Relaxed structures: Ba3NbTi2O9

One point defect at a time was put into Ba3NbTi2O9: Ti vacancy; Nb-on-Ti antisite; Nb-on-Ba antisite (site 1 of 2). The perfect cell has 30 atoms. Its lattice was held, and the atoms relaxed.

A neutral Ti vacancy in Ba3NbTi2O9 (P-3m1), 30-atom cell, relaxed in r2SCAN (VASP):
29
Lattice="5.7048 0 0 -2.8524 4.9405 0 0 0 13.9793" pbc="T T T"
Ti 2.852 1.647 1.19
O 1.459 0.842 2.168
O 4.246 0.842 2.168
O 2.852 3.256 2.168
Ba 0 3.294 2.427
Nb 0 0 3.519
O 0 1.58 4.484
O -1.484 4.15 4.484
O 1.484 4.15 4.484
Ba 2.852 1.647 4.832
Ba 0 0 6.873
O 2.852 0.112 7.161
O 1.523 2.414 7.161
O 4.181 2.414 7.161
Ti 2.852 1.647 8.171
Ba 0 3.294 9.188
O 1.41 0.814 9.431
O 4.295 0.814 9.431
O 2.852 3.312 9.431
Nb 0 0 10.508
Ba 2.852 1.647 11.697
O 0 1.65 11.672
O -1.423 4.115 11.672
O 1.423 4.115 11.672
Ti 0 3.294 12.91
O -1.41 2.479 13.912
O 1.41 2.479 13.912
O 0 4.922 13.912
Ba 0 0 13.972

A neutral Ti vacancy in Ba3NbTi2O9 (P-3m1), 30-atom cell, relaxed in PBEsol (Quantum ESPRESSO):
29
Lattice="5.6761 0 0 -2.8381 4.9157 0 0 0 13.9093" pbc="T T T"
Ti 2.838 1.639 1.186
O 1.448 0.836 2.16
O 4.228 0.836 2.16
O 2.838 3.243 2.16
Ba 0 3.277 2.412
Nb 0 0 3.505
O 0 1.582 4.47
O -1.468 4.124 4.47
O 1.468 4.124 4.47
Ba 2.838 1.639 4.806
Ba 0 0 6.844
O 2.838 0.104 7.117
O 1.509 2.406 7.117
O 4.167 2.406 7.117
Ti 2.838 1.639 8.117
Ba 0 3.277 9.143
O 1.407 0.812 9.378
O 4.269 0.812 9.378
O 2.838 3.291 9.378
Nb 0 0 10.455
O 0 1.645 11.615
Ba 2.838 1.639 11.635
O -1.413 4.093 11.615
O 1.413 4.093 11.615
Ti 0 3.277 12.85
O -1.405 2.466 13.845
O 1.405 2.466 13.845
O 0 4.9 13.845
Ba 0 0 13.901

A neutral Nb-on-Ti antisite in Ba3NbTi2O9 (P-3m1), 30-atom cell, relaxed in r2SCAN (VASP):
30
Lattice="5.7048 0 0 -2.8524 4.9405 0 0 0 13.9793" pbc="T T T"
Ti 2.852 1.647 1.116
O 1.434 0.828 2.316
O 4.271 0.828 2.316
Ba 0 3.294 2.256
O 2.852 3.285 2.316
Nb 0 0 3.45
Ba 2.852 1.647 4.642
O 0 1.645 4.657
O -1.428 4.118 4.657
O 1.428 4.118 4.657
Nb 0 3.294 5.86
Ba 0 0 7.026
O 2.852 0.009 7.001
O 1.434 2.466 7.001
O 4.271 2.466 7.001
Ti 2.852 1.647 8.159
O 1.427 0.824 9.324
O 4.278 0.824 9.324
O 2.852 3.293 9.324
Ba 0 3.294 9.355
Nb 0 0 10.495
Ba 2.852 1.647 11.688
O 0 1.65 11.654
O -1.423 4.115 11.654
O 1.423 4.115 11.654
Ti 0 3.294 12.863
Ba 0 0 13.963
O -1.423 2.472 13.973
O 1.423 2.472 13.973
O 0 4.937 13.973

A neutral Nb-on-Ti antisite in Ba3NbTi2O9 (P-3m1), 30-atom cell, relaxed in PBEsol (Quantum ESPRESSO):
30
Lattice="5.6761 0 0 -2.8381 4.9157 0 0 0 13.9093" pbc="T T T"
Ti 2.838 1.639 1.108
Ba 0 3.277 2.244
O 1.429 0.825 2.301
O 4.247 0.825 2.301
O 2.838 3.265 2.301
Nb 0 0 3.431
O 0 1.637 4.634
Ba 2.838 1.639 4.618
O -1.42 4.097 4.634
O 1.42 4.097 4.634
Nb 0 3.277 5.832
Ba 0 0 6.992
O 2.838 0.012 6.969
O 1.429 2.452 6.969
O 4.247 2.452 6.969
Ti 2.838 1.639 8.119
O 1.422 0.821 9.276
O 4.254 0.821 9.276
Ba 0 3.277 9.309
O 2.838 3.274 9.276
Nb 0 0 10.443
O 0 1.645 11.599
Ba 2.838 1.639 11.629
O -1.413 4.093 11.599
O 1.413 4.093 11.599
Ti 0 3.277 12.799
Ba 0 0 13.892
O -1.417 2.459 13.903
O 1.417 2.459 13.903
O 0 4.913 13.903

A neutral Nb-on-Ba antisite (site 1 of 2) in Ba3NbTi2O9 (P-3m1), 30-atom cell, relaxed in r2SCAN (VASP):
30
Lattice="5.7048 0 0 -2.8524 4.9405 0 0 0 13.9793" pbc="T T T"
O 0.611 4.83 0.086
Ti 2.89 1.559 1.218
Ba 0.035 3.208 2.299
O 2.805 3.21 2.267
O 1.507 0.716 2.352
O 4.29 0.848 2.415
Nb 2.878 4.879 3.45
O -1.408 4.029 4.645
O 0.052 1.587 4.683
Ba 2.873 1.595 4.702
O 1.443 4.061 4.663
Ti 0.017 3.254 5.831
O 2.845 0.01 7.007
O 1.435 2.474 7.045
O 4.28 2.458 7.022
Ba -2.843 4.925 6.985
Ti 2.858 1.646 8.109
Ba -0.007 3.335 9.247
O 4.264 0.827 9.341
O 1.448 0.847 9.399
O 2.88 3.32 9.424
Nb -0.032 0.077 10.508
O -0.189 1.881 11.584
Ba 2.755 1.778 11.651
O 1.355 4.192 11.746
O -1.549 4.357 12.024
Ti -0.051 3.387 12.925
Nb 5.364 0.575 13.188
O 1.217 1.885 13.867
O 4.276 2.355 13.965

A neutral Nb-on-Ba antisite (site 1 of 2) in Ba3NbTi2O9 (P-3m1), 30-atom cell, relaxed in PBEsol (Quantum ESPRESSO):
30
Lattice="5.6761 0 0 -2.8381 4.9157 0 0 0 13.9093" pbc="T T T"
O 0.638 4.799 0.092
Ti 2.889 1.546 1.236
O 1.512 0.715 2.343
Ba 0.042 3.188 2.297
O 2.8 3.19 2.256
O 4.271 0.847 2.398
Nb 2.871 4.851 3.445
O -1.395 4.006 4.623
O 1.438 4.04 4.639
O 0.056 1.579 4.661
Ba 2.863 1.586 4.685
Ti 0.019 3.238 5.808
Ba -2.827 4.901 6.946
O 2.832 0.007 6.968
O 4.261 2.447 6.983
O 1.428 2.462 7.005
Ti 2.844 1.638 8.068
Ba -0.007 3.318 9.191
O 1.442 0.844 9.343
O 4.24 0.827 9.282
O 2.862 3.302 9.368
Nb -0.033 0.076 10.445
O -0.202 1.868 11.528
Ba 2.729 1.775 11.589
O 1.338 4.192 11.686
O -1.556 4.337 11.965
Ti -0.068 3.388 12.853
Nb 5.33 0.594 13.14
O 1.184 1.826 13.796
O 4.253 2.345 13.894
